Relaxed structures: Sr3HfSnO7

Biaxial strain was applied to Sr3HfSnO7 in the (001) plane. Positive strain is tensile. The atoms and the rest of the lattice relaxed, so that the only stress is the imposed one.

Sr3HfSnO7 (I4mm), +0.75% biaxial strain in the (001) plane, relaxed in PBEsol (VASP):
{"group": "I4mm", "cell": {"a": 4.114, "c": 20.554}, "sites": [["Hf", "2a", 0, 0, 0.0995], ["O", "2a", 0, 0, 0.1988], ["O", "2a", 0, 0, 0.8012], ["O", "2a", 0, 0, 0.9991], ["O", "4b", 0, 0.5, 0.098], ["O", "4b", 0, 0.5, 0.403], ["Sn", "2a", 0, 0, 0.9003], ["Sr", "2a", 0, 0, 0.3152], ["Sr", "2a", 0, 0, 0.4983], ["Sr", "2a", 0, 0, 0.6857]]}

Sr3HfSnO7 (I4mm), +1.5% biaxial strain in the (001) plane, relaxed in PBEsol (VASP):
{"group": "I4mm", "cell": {"a": 4.145, "c": 20.467}, "sites": [["Hf", "2a", 0, 0, 0.0996], ["O", "2a", 0, 0, 0.199], ["O", "2a", 0, 0, 0.801], ["O", "2a", 0, 0, 0.9991], ["O", "4b", 0, 0.5, 0.0981], ["O", "4b", 0, 0.5, 0.4029], ["Sn", "2a", 0, 0, 0.9001], ["Sr", "2a", 0, 0, 0.3156], ["Sr", "2a", 0, 0, 0.4981], ["Sr", "2a", 0, 0, 0.6853]]}

Sr3HfSnO7 (I4mm), +2.25% biaxial strain in the (001) plane, relaxed in PBEsol (VASP):
{"group": "I4mm", "cell": {"a": 4.175, "c": 20.382}, "sites": [["Hf", "2a", 0, 0, 0.0998], ["O", "2a", 0, 0, 0.1992], ["O", "2a", 0, 0, 0.8008], ["O", "2a", 0, 0, 0.9991], ["O", "4b", 0, 0.5, 0.0982], ["O", "4b", 0, 0.5, 0.4029], ["Sn", "2a", 0, 0, 0.9], ["Sr", "2a", 0, 0, 0.316], ["Sr", "2a", 0, 0, 0.498], ["Sr", "2a", 0, 0, 0.6849]]}

Sr3HfSnO7 (I4mm), +2.25% biaxial strain in the (001) plane, other dimensions held, relaxed in PBEsol (VASP):
{"group": "I4mm", "cell": {"a": 4.175, "c": 20.644}, "sites": [["Hf", "2a", 0, 0, 0.0995], ["O", "2a", 0, 0, 0.1984], ["O", "2a", 0, 0, 0.8016], ["O", "2a", 0, 0, 0.9991], ["O", "4b", 0, 0.5, 0.0983], ["O", "4b", 0, 0.5, 0.4029], ["Sn", "2a", 0, 0, 0.9004], ["Sr", "2a", 0, 0, 0.3155], ["Sr", "2a", 0, 0, 0.4979], ["Sr", "2a", 0, 0, 0.6853]]}
